Relaxed structures: CaCdAl8O14

A uniaxial stress strained CaCdAl8O14 along [010]. Positive strain is tensile. Indices refer to the conventional cell of the ordered crystal (C2). The atoms and the rest of the lattice relaxed, so that the only stress is the imposed one.

CaCdAl8O14 (C2), relaxed in vdW-DF3-opt2 (Quantum ESPRESSO):
{"group": "C2", "cell": {"a": 12.78, "b": 8.932, "c": 5.461, "beta": 105.65}, "sites": [["Al", "4c", 0.1214, 0.4387, 0.4894], ["Al", "4c", 0.1221, 0.5612, 0.99], ["Al", "4c", 0.1596, 0.9158, 0.0635], ["Al", "4c", 0.1597, 0.0848, 0.5611], ["Ca", "2b", 0, 0.7957, 0.5], ["Cd", "2a", 0, 0.2066, 0], ["O", "2a", 0, 0.4701, 0], ["O", "2b", 0, 0.5307, 0.5], ["O", "4c", 0.1131, 0.0611, 0.8365], ["O", "4c", 0.1163, 0.2516, 0.394], ["O", "4c", 0.1164, 0.9366, 0.3415], ["O", "4c", 0.1172, 0.7483, 0.8988], ["O", "4c", 0.1946, 0.5562, 0.325], ["O", "4c", 0.1947, 0.4443, 0.8241]]}

CaCdAl8O14 (C2), -0.75% uniaxial strain along [010], relaxed in r2SCAN (our DFT code):
{"group": "C2", "cell": {"a": 12.757, "b": 8.804, "c": 5.438, "beta": 105.76}, "sites": [["Al", "4c", 0.1214, 0.4392, 0.4918], ["Al", "4c", 0.1219, 0.5602, 0.9926], ["Al", "4c", 0.1608, 0.9161, 0.0624], ["Al", "4c", 0.1608, 0.085, 0.5605], ["Ca", "2b", 0, 0.7979, 0.5], ["Cd", "2a", 0, 0.2044, 0], ["O", "2a", 0, 0.4698, 0], ["O", "2b", 0, 0.5299, 0.5], ["O", "4c", 0.114, 0.0606, 0.8337], ["O", "4c", 0.1165, 0.2519, 0.394], ["O", "4c", 0.1174, 0.9382, 0.3381], ["O", "4c", 0.1178, 0.7477, 0.9002], ["O", "4c", 0.1943, 0.4443, 0.8255], ["O", "4c", 0.1944, 0.5557, 0.3262]]}

CaCdAl8O14 (C2), -0.75% uniaxial strain along [010], relaxed in PBEsol (our DFT code):
{"group": "C2", "cell": {"a": 12.786, "b": 8.834, "c": 5.432, "beta": 106.24}, "sites": [["Al", "4c", 0.1202, 0.4396, 0.4832], ["Al", "4c", 0.121, 0.5601, 0.9843], ["Al", "4c", 0.1604, 0.0851, 0.562], ["Al", "4c", 0.1605, 0.9158, 0.0644], ["Ca", "2b", 0, 0.7997, 0.5], ["Cd", "2a", 0, 0.2022, 0], ["O", "2a", 0, 0.4683, 0], ["O", "2b", 0, 0.5324, 0.5], ["O", "4c", 0.1133, 0.0613, 0.8353], ["O", "4c", 0.1154, 0.2511, 0.3903], ["O", "4c", 0.1168, 0.9369, 0.3404], ["O", "4c", 0.117, 0.7486, 0.8968], ["O", "4c", 0.1942, 0.4441, 0.8199], ["O", "4c", 0.1944, 0.5561, 0.321]]}

CaCdAl8O14 (C2), -0.75% uniaxial strain along [010], relaxed in vdW-DF3-opt2 (Quantum ESPRESSO):
{"group": "C2", "cell": {"a": 12.804, "b": 8.863, "c": 5.471, "beta": 105.51}, "sites": [["Al", "4c", 0.1215, 0.439, 0.4908], ["Al", "4c", 0.1222, 0.5608, 0.9914], ["Al", "4c", 0.16, 0.9159, 0.0641], ["Al", "4c", 0.1601, 0.0847, 0.5618], ["Ca", "2b", 0, 0.7957, 0.5], ["Cd", "2a", 0, 0.2064, 0], ["O", "2a", 0, 0.4698, 0], ["O", "2b", 0, 0.5308, 0.5], ["O", "4c", 0.1137, 0.0619, 0.8372], ["O", "4c", 0.1164, 0.2514, 0.3928], ["O", "4c", 0.1169, 0.9359, 0.3421], ["O", "4c", 0.117, 0.7485, 0.8974], ["O", "4c", 0.1945, 0.5568, 0.3251], ["O", "4c", 0.1946, 0.4437, 0.8243]]}

CaCdAl8O14 (C2), +0.75% uniaxial strain along [010], relaxed in r2SCAN (our DFT code):
{"group": "C2", "cell": {"a": 12.694, "b": 8.937, "c": 5.417, "beta": 105.82}, "sites": [["Al", "4c", 0.1213, 0.4382, 0.4898], ["Al", "4c", 0.122, 0.5613, 0.9909], ["Al", "4c", 0.1598, 0.0851, 0.5599], ["Al", "4c", 0.1599, 0.9158, 0.0621], ["Ca", "2b", 0, 0.7963, 0.5], ["Cd", "2a", 0, 0.2055, 0], ["O", "2a", 0, 0.4704, 0], ["O", "2b", 0, 0.5295, 0.5], ["O", "4c", 0.1131, 0.0595, 0.8344], ["O", "4c", 0.1162, 0.9394, 0.3384], ["O", "4c", 0.1164, 0.252, 0.3965], ["O", "4c", 0.118, 0.7477, 0.9032], ["O", "4c", 0.1946, 0.4455, 0.825], ["O", "4c", 0.1948, 0.5546, 0.326]]}

CaCdAl8O14 (C2), +0.75% uniaxial strain along [010], relaxed in PBEsol (our DFT code):
{"group": "C2", "cell": {"a": 12.735, "b": 8.968, "c": 5.408, "beta": 106.46}, "sites": [["Al", "4c", 0.1198, 0.4388, 0.4796], ["Al", "4c", 0.1207, 0.5611, 0.9812], ["Al", "4c", 0.1596, 0.0854, 0.5611], ["Al", "4c", 0.1599, 0.9154, 0.0638], ["Ca", "2b", 0, 0.7994, 0.5], ["Cd", "2a", 0, 0.202, 0], ["O", "2a", 0, 0.4687, 0], ["O", "2b", 0, 0.5326, 0.5], ["O", "4c", 0.1124, 0.0598, 0.835], ["O", "4c", 0.1152, 0.2512, 0.3922], ["O", "4c", 0.1157, 0.9384, 0.3399], ["O", "4c", 0.1173, 0.7485, 0.8994], ["O", "4c", 0.1943, 0.4451, 0.8188], ["O", "4c", 0.1947, 0.555, 0.3203]]}

CaCdAl8O14 (C2), +0.75% uniaxial strain along [010], relaxed in vdW-DF3-opt2 (Quantum ESPRESSO):
{"group": "C2", "cell": {"a": 12.739, "b": 8.997, "c": 5.45, "beta": 105.58}, "sites": [["Al", "4c", 0.1215, 0.438, 0.4887], ["Al", "4c", 0.1222, 0.5619, 0.9896], ["Al", "4c", 0.159, 0.0849, 0.5612], ["Al", "4c", 0.1591, 0.9156, 0.0637], ["Ca", "2b", 0, 0.7942, 0.5], ["Cd", "2a", 0, 0.2076, 0], ["O", "2a", 0, 0.4703, 0], ["O", "2b", 0, 0.5306, 0.5], ["O", "4c", 0.1127, 0.0608, 0.8378], ["O", "4c", 0.1157, 0.9371, 0.3425], ["O", "4c", 0.1162, 0.2515, 0.3954], ["O", "4c", 0.1172, 0.7484, 0.9003], ["O", "4c", 0.1948, 0.4449, 0.8239], ["O", "4c", 0.1949, 0.5556, 0.3249]]}

CaCdAl8O14 (C2), +1.5% uniaxial strain along [010], relaxed in r2SCAN (our DFT code):
{"group": "C2", "cell": {"a": 12.668, "b": 9.004, "c": 5.405, "beta": 105.86}, "sites": [["Al", "4c", 0.1212, 0.4377, 0.4886], ["Al", "4c", 0.1219, 0.5619, 0.9897], ["Al", "4c", 0.1594, 0.0852, 0.5595], ["Al", "4c", 0.1596, 0.9157, 0.0619], ["Ca", "2b", 0, 0.7959, 0.5], ["Cd", "2a", 0, 0.2057, 0], ["O", "2a", 0, 0.4707, 0], ["O", "2b", 0, 0.5293, 0.5], ["O", "4c", 0.1127, 0.0587, 0.8342], ["O", "4c", 0.1156, 0.9401, 0.3383], ["O", "4c", 0.1164, 0.252, 0.3976], ["O", "4c", 0.1181, 0.7478, 0.9045], ["O", "4c", 0.1947, 0.446, 0.8247], ["O", "4c", 0.195, 0.554, 0.3257]]}

CaCdAl8O14 (C2), +1.5% uniaxial strain along [010], relaxed in PBEsol (our DFT code):
{"group": "C2", "cell": {"a": 12.699, "b": 9.035, "c": 5.395, "beta": 106.44}, "sites": [["Al", "4c", 0.1197, 0.4382, 0.4789], ["Al", "4c", 0.1208, 0.5617, 0.9806], ["Al", "4c", 0.1589, 0.0855, 0.5609], ["Al", "4c", 0.1594, 0.9154, 0.0638], ["Ca", "2b", 0, 0.7981, 0.5], ["Cd", "2a", 0, 0.2027, 0], ["O", "2a", 0, 0.4688, 0], ["O", "2b", 0, 0.5326, 0.5], ["O", "4c", 0.1121, 0.0596, 0.836], ["O", "4c", 0.115, 0.9388, 0.3405], ["O", "4c", 0.1151, 0.2513, 0.3935], ["O", "4c", 0.1173, 0.7485, 0.901], ["O", "4c", 0.1945, 0.4456, 0.8187], ["O", "4c", 0.195, 0.5544, 0.3204]]}

CaCdAl8O14 (C2), +1.5% uniaxial strain along [010], relaxed in vdW-DF3-opt2 (Quantum ESPRESSO):
{"group": "C2", "cell": {"a": 12.718, "b": 9.064, "c": 5.437, "beta": 105.72}, "sites": [["Al", "4c", 0.1212, 0.4376, 0.4868], ["Al", "4c", 0.1221, 0.5623, 0.9879], ["Al", "4c", 0.1586, 0.085, 0.5605], ["Al", "4c", 0.1589, 0.9154, 0.063], ["Ca", "2b", 0, 0.7945, 0.5], ["Cd", "2a", 0, 0.2074, 0], ["O", "2a", 0, 0.4707, 0], ["O", "2b", 0, 0.5304, 0.5], ["O", "4c", 0.1122, 0.0598, 0.837], ["O", "4c", 0.1152, 0.938, 0.3417], ["O", "4c", 0.1161, 0.2516, 0.3961], ["O", "4c", 0.1173, 0.7482, 0.9015], ["O", "4c", 0.1949, 0.4454, 0.8234], ["O", "4c", 0.1951, 0.5551, 0.3246]]}

CaCdAl8O14 (C2), +1.5% uniaxial strain along [010], other dimensions held, relaxed in r2SCAN (our DFT code):
{"group": "C2", "cell": {"a": 12.723, "b": 9.004, "c": 5.428, "beta": 105.76}, "sites": [["Al", "4c", 0.1213, 0.4377, 0.4902], ["Al", "4c", 0.122, 0.5618, 0.9914], ["Al", "4c", 0.1596, 0.085, 0.56], ["Al", "4c", 0.1599, 0.9159, 0.0623], ["Ca", "2b", 0, 0.796, 0.5], ["Cd", "2a", 0, 0.2057, 0], ["O", "2a", 0, 0.4711, 0], ["O", "2b", 0, 0.5288, 0.5], ["O", "4c", 0.1131, 0.0588, 0.8346], ["O", "4c", 0.116, 0.9402, 0.3384], ["O", "4c", 0.1164, 0.2519, 0.3987], ["O", "4c", 0.118, 0.7478, 0.9057], ["O", "4c", 0.1947, 0.4468, 0.8249], ["O", "4c", 0.195, 0.5533, 0.326]]}

CaCdAl8O14 (C2), +1.5% uniaxial strain along [010], other dimensions held, relaxed in PBEsol (our DFT code):
{"group": "C2", "cell": {"a": 12.756, "b": 9.035, "c": 5.421, "beta": 106.32}, "sites": [["Al", "4c", 0.1199, 0.4382, 0.4806], ["Al", "4c", 0.1209, 0.5617, 0.9823], ["Al", "4c", 0.1593, 0.0852, 0.5611], ["Al", "4c", 0.1597, 0.9156, 0.064], ["Ca", "2b", 0, 0.7986, 0.5], ["Cd", "2a", 0, 0.2026, 0], ["O", "2a", 0, 0.4695, 0], ["O", "2b", 0, 0.5317, 0.5], ["O", "4c", 0.1124, 0.0592, 0.8356], ["O", "4c", 0.1151, 0.2511, 0.3945], ["O", "4c", 0.1154, 0.9391, 0.3401], ["O", "4c", 0.1172, 0.7486, 0.9019], ["O", "4c", 0.1945, 0.4464, 0.8189], ["O", "4c", 0.195, 0.5537, 0.3205]]}

CaCdAl8O14 (C2), +1.5% uniaxial strain along [010], other dimensions held, relaxed in vdW-DF3-opt2 (Quantum ESPRESSO):
{"group": "C2", "cell": {"a": 12.769, "b": 9.064, "c": 5.461, "beta": 105.53}, "sites": [["Al", "4c", 0.1215, 0.4375, 0.4891], ["Al", "4c", 0.1223, 0.5624, 0.9901], ["Al", "4c", 0.1589, 0.0847, 0.5613], ["Al", "4c", 0.1591, 0.9157, 0.0639], ["Ca", "2b", 0, 0.7938, 0.5], ["Cd", "2a", 0, 0.2079, 0], ["O", "2a", 0, 0.4709, 0], ["O", "2b", 0, 0.5299, 0.5], ["O", "4c", 0.1127, 0.0601, 0.8381], ["O", "4c", 0.1155, 0.9379, 0.3425], ["O", "4c", 0.1161, 0.2514, 0.3976], ["O", "4c", 0.1172, 0.7485, 0.9028], ["O", "4c", 0.195, 0.4462, 0.8238], ["O", "4c", 0.1951, 0.5543, 0.3249]]}
